Computed properties of RbH8InN4 (P4/n)

This crystal was built from RbH8AlN4 (P4/n) by replacing Al by In.

How was it computed?
The geometry is from PBEsol (VASP, 520 eV cutoff) under symmetry constraints. Single-point runs followed with the hybrid HSE06@PBE (GPAW). Values from the machine-learned potential SevenNet-l3i5+D3(BJ) follow a separate relaxation.

Computing times, on virtual CPUs of a shared server
Method | k-points | One run
PBEsol (VASP) | 3×3×4 | not given
HSE06@PBE (GPAW) | 2×2×2 | 3.4 min on 4 CPUs
SevenNet-l3i5+D3(BJ) | n/a | 2 s on 1 CPU
One run is the wall time to compute the 28-atom cell from scratch, at fixed geometry with those k-points, plus any analysis of its bands, orbitals and charges, which differs between methods.

What does the calculation predict?
Property | Method and value
Band gap (eV) | PBEsol gives 2.39, HSE06@PBE gives 3.81
Formation energy (eV/atom) | PBEsol gives −0.351, SevenNet-l3i5+D3(BJ) gives −0.341
Volume per atom (Å³) | PBEsol gives 11.16, SevenNet-l3i5+D3(BJ) gives 11.14
Bulk modulus (GPa) | SevenNet-l3i5+D3(BJ) gives 16
Harmonic-mean electron mass (m_e) | PBEsol gives 0.407

In PBEsol the gap is indirect; the valence edge is mainly N p.

What is known of its stability?
At 0 K, SevenNet-l3i5+D3(BJ) finds no imaginary vibration in a supercell of 56 atoms.

Where are the atoms?
Tetragonal, P4/n (No. 85, origin choice 1), with a = 7.590 Å, c = 5.422 Å
H 8g (0.180, 0.057, 0.409), 8g (0.279, 0.183, 0.204)
N 8g (0.157, 0.137, 0.260)
In 2a (0, 0, 0)
Rb 2c (0, 1/2, 0.288)

In has 4 N at 2.12 Å.